Relaxed structures: LiZrSe2

In LiZrSe2, a fraction x of the Zr atoms was replaced by Hf. Every composition used one cell of 12 atoms with 3 of these sites, and the atoms and the lattice relaxed.

LiZrSe2 (P-3m1), relaxed in SCAN+rVV10 (VASP):
{"group": "P-3m1", "cell": {"a": 3.728, "c": 6.606}, "sites": [["Li", "1a", 0, 0, 0], ["Se", "2d", "1/3", "2/3", 0.2467], ["Zr", "1b", 0, 0, 0.5]]}

LiZrSe2 (P-3m1), relaxed in rev-vdW-DF2 (CP2K):
{"group": "P-3m1", "cell": {"a": 3.739, "c": 6.677}, "sites": [["Li", "1a", 0, 0, 0], ["Se", "2d", "1/3", "2/3", 0.7536], ["Zr", "1b", 0, 0, 0.5]]}

Li3HfZr2Se6 (P-31m), relaxed in PBEsol (our DFT code):
{"group": "P-31m", "cell": {"a": 6.366, "c": 6.596}, "sites": [["Hf", "1b", 0, 0, 0.5], ["Li", "1a", 0, 0, 0], ["Li", "2c", "1/3", "2/3", 0], ["Se", "6k", 0, 0.3303, 0.2472], ["Zr", "2d", "1/3", "2/3", 0.5]]}

Li3HfZr2Se6 (P-31m), relaxed in SCAN+rVV10 (VASP):
{"group": "P-31m", "cell": {"a": 6.432, "c": 6.597}, "sites": [["Hf", "1b", 0, 0, 0.5], ["Li", "1a", 0, 0, 0], ["Li", "2c", "1/3", "2/3", 0], ["Se", "6k", 0, 0.3288, 0.2484], ["Zr", "2d", "1/3", "2/3", 0.5]]}

Li3HfZr2Se6 (P-31m), relaxed in HSE06 (our DFT code):
{"group": "P-31m", "cell": {"a": 6.429, "c": 6.645}, "sites": [["Hf", "1b", 0, 0, 0.5], ["Li", "1a", 0, 0, 0], ["Li", "2c", "1/3", "2/3", 0], ["Se", "6k", 0, 0.3305, 0.2498], ["Zr", "2d", "1/3", "2/3", 0.5]]}

Li3HfZr2Se6 (P-31m), relaxed in rev-vdW-DF2 (CP2K):
{"group": "P-31m", "cell": {"a": 6.463, "c": 6.663}, "sites": [["Hf", "1b", 0, 0, 0.5], ["Li", "1a", 0, 0, 0], ["Li", "2c", "1/3", "2/3", 0], ["Se", "6k", 0, 0.3293, 0.2478], ["Zr", "2d", "1/3", "2/3", 0.5]]}

Li3Hf2ZrSe6 (P-31m), relaxed in PBEsol (our DFT code):
{"group": "P-31m", "cell": {"a": 6.353, "c": 6.587}, "sites": [["Hf", "2d", "1/3", "2/3", 0.5], ["Li", "1a", 0, 0, 0], ["Li", "2c", "1/3", "2/3", 0], ["Se", "6k", 0, 0.3364, 0.2481], ["Zr", "1b", 0, 0, 0.5]]}

Li3Hf2ZrSe6 (P-31m), relaxed in SCAN+rVV10 (VASP):
{"group": "P-31m", "cell": {"a": 6.408, "c": 6.582}, "sites": [["Hf", "2d", "1/3", "2/3", 0.5], ["Li", "1a", 0, 0, 0], ["Li", "2c", "1/3", "2/3", 0], ["Se", "6k", 0, 0.338, 0.2497], ["Zr", "1b", 0, 0, 0.5]]}

Li3Hf2ZrSe6 (P-31m), relaxed in HSE06 (our DFT code):
{"group": "P-31m", "cell": {"a": 6.418, "c": 6.638}, "sites": [["Hf", "2d", "1/3", "2/3", 0.5], ["Li", "1a", 0, 0, 0], ["Li", "2c", "1/3", "2/3", 0], ["Se", "6k", 0, 0.3363, 0.2506], ["Zr", "1b", 0, 0, 0.5]]}

LiHfSe2 (P-3m1), relaxed in r2SCAN (our DFT code):
{"group": "P-3m1", "cell": {"a": 3.716, "c": 6.627}, "sites": [["Hf", "1b", 0, 0, 0.5], ["Li", "1a", 0, 0, 0], ["Se", "2d", "1/3", "2/3", 0.2526]]}

LiHfSe2 (P-3m1), relaxed in PBEsol (our DFT code):
{"group": "P-3m1", "cell": {"a": 3.659, "c": 6.58}, "sites": [["Hf", "1b", 0, 0, 0.5], ["Li", "1a", 0, 0, 0], ["Se", "2d", "1/3", "2/3", 0.751]]}

LiHfSe2 (P-3m1), relaxed in SCAN+rVV10 (VASP):
{"group": "P-3m1", "cell": {"a": 3.681, "c": 6.572}, "sites": [["Hf", "1b", 0, 0, 0.5], ["Li", "1a", 0, 0, 0], ["Se", "2d", "1/3", "2/3", 0.251]]}

LiHfSe2 (P-3m1), relaxed in HSE06 (our DFT code):
{"group": "P-3m1", "cell": {"a": 3.698, "c": 6.632}, "sites": [["Hf", "1b", 0, 0, 0.5], ["Li", "1a", 0, 0, 0], ["Se", "2d", "1/3", "2/3", 0.2513]]}

LiHfSe2 (P-3m1), relaxed in rev-vdW-DF2 (CP2K):
{"group": "P-3m1", "cell": {"a": 3.709, "c": 6.641}, "sites": [["Hf", "1b", 0, 0, 0.5], ["Li", "1a", 0, 0, 0], ["Se", "2d", "1/3", "2/3", 0.75]]}
